Relaxed structures: Fe3Ge

Biaxial strain was applied to Fe3Ge in the (001) plane. Positive strain is tensile. The atoms and the rest of the lattice relaxed, so that the only stress is the imposed one.

Fe3Ge (Pm-3m), spin-polarized, relaxed in TM (VASP):
{"group": "Pm-3m", "cell": {"a": 3.599}, "sites": [["Fe", "3c", 0, 0.5, 0.5], ["Ge", "1a", 0, 0, 0]]}

Fe3Ge (Pm-3m), +1% biaxial strain in the (001) plane, spin-polarized, relaxed in r2SCAN (VASP):
{"group": "P4/mmm", "cell": {"a": 3.702, "c": 3.615}, "sites": [["Fe", "1c", 0.5, 0.5, 0], ["Fe", "2e", 0, 0.5, 0.5], ["Ge", "1a", 0, 0, 0]]}

Fe3Ge (Pm-3m), +1% biaxial strain in the (001) plane, spin-polarized, relaxed in PBEsol (VASP):
{"group": "P4/mmm", "cell": {"a": 3.62, "c": 3.529}, "sites": [["Fe", "1c", 0.5, 0.5, 0], ["Fe", "2e", 0, 0.5, 0.5], ["Ge", "1a", 0, 0, 0]]}

Fe3Ge (Pm-3m), +1% biaxial strain in the (001) plane, spin-polarized, relaxed in TM (VASP):
{"group": "P4/mmm", "cell": {"a": 3.635, "c": 3.552}, "sites": [["Fe", "1c", 0.5, 0.5, 0], ["Fe", "2e", 0, 0.5, 0.5], ["Ge", "1a", 0, 0, 0]]}

Fe3Ge (Pm-3m), +2% biaxial strain in the (001) plane, spin-polarized, relaxed in r2SCAN (VASP):
{"group": "P4/mmm", "cell": {"a": 3.738, "c": 3.563}, "sites": [["Fe", "1c", 0.5, 0.5, 0], ["Fe", "2e", 0, 0.5, 0.5], ["Ge", "1a", 0, 0, 0]]}

Fe3Ge (Pm-3m), +2% biaxial strain in the (001) plane, spin-polarized, relaxed in PBEsol (VASP):
{"group": "P4/mmm", "cell": {"a": 3.656, "c": 3.47}, "sites": [["Fe", "1c", 0.5, 0.5, 0], ["Fe", "2e", 0, 0.5, 0.5], ["Ge", "1a", 0, 0, 0]]}

Fe3Ge (Pm-3m), +2% biaxial strain in the (001) plane, spin-polarized, relaxed in TM (VASP):
{"group": "P4/mmm", "cell": {"a": 3.671, "c": 3.498}, "sites": [["Fe", "1c", 0.5, 0.5, 0], ["Fe", "2e", 0, 0.5, 0.5], ["Ge", "1a", 0, 0, 0]]}

Fe3Ge (Pm-3m), +3% biaxial strain in the (001) plane, spin-polarized, relaxed in r2SCAN (VASP):
{"group": "P4/mmm", "cell": {"a": 3.775, "c": 3.509}, "sites": [["Fe", "1c", 0.5, 0.5, 0], ["Fe", "2e", 0, 0.5, 0.5], ["Ge", "1a", 0, 0, 0]]}

Fe3Ge (Pm-3m), +3% biaxial strain in the (001) plane, spin-polarized, relaxed in PBEsol (VASP):
{"group": "P4/mmm", "cell": {"a": 3.691, "c": 3.407}, "sites": [["Fe", "1c", 0.5, 0.5, 0], ["Fe", "2e", 0, 0.5, 0.5], ["Ge", "1a", 0, 0, 0]]}

Fe3Ge (Pm-3m), +3% biaxial strain in the (001) plane, spin-polarized, relaxed in TM (VASP):
{"group": "P4/mmm", "cell": {"a": 3.707, "c": 3.44}, "sites": [["Fe", "1c", 0.5, 0.5, 0], ["Fe", "2e", 0, 0.5, 0.5], ["Ge", "1a", 0, 0, 0]]}

Fe3Ge (Pm-3m), +3% biaxial strain in the (001) plane, other dimensions held, spin-polarized, relaxed in r2SCAN (VASP):
{"group": "P4/mmm", "cell": {"a": 3.775, "c": 3.665}, "sites": [["Fe", "1c", 0.5, 0.5, 0], ["Fe", "2e", 0, 0.5, 0.5], ["Ge", "1a", 0, 0, 0]]}

Fe3Ge (Pm-3m), +3% biaxial strain in the (001) plane, other dimensions held, spin-polarized, relaxed in PBEsol (VASP):
{"group": "P4/mmm", "cell": {"a": 3.691, "c": 3.584}, "sites": [["Fe", "1c", 0.5, 0.5, 0], ["Fe", "2e", 0, 0.5, 0.5], ["Ge", "1a", 0, 0, 0]]}

Fe3Ge (Pm-3m), +3% biaxial strain in the (001) plane, other dimensions held, spin-polarized, relaxed in TM (VASP):
{"group": "P4/mmm", "cell": {"a": 3.707, "c": 3.599}, "sites": [["Fe", "1c", 0.5, 0.5, 0], ["Fe", "2e", 0, 0.5, 0.5], ["Ge", "1a", 0, 0, 0]]}
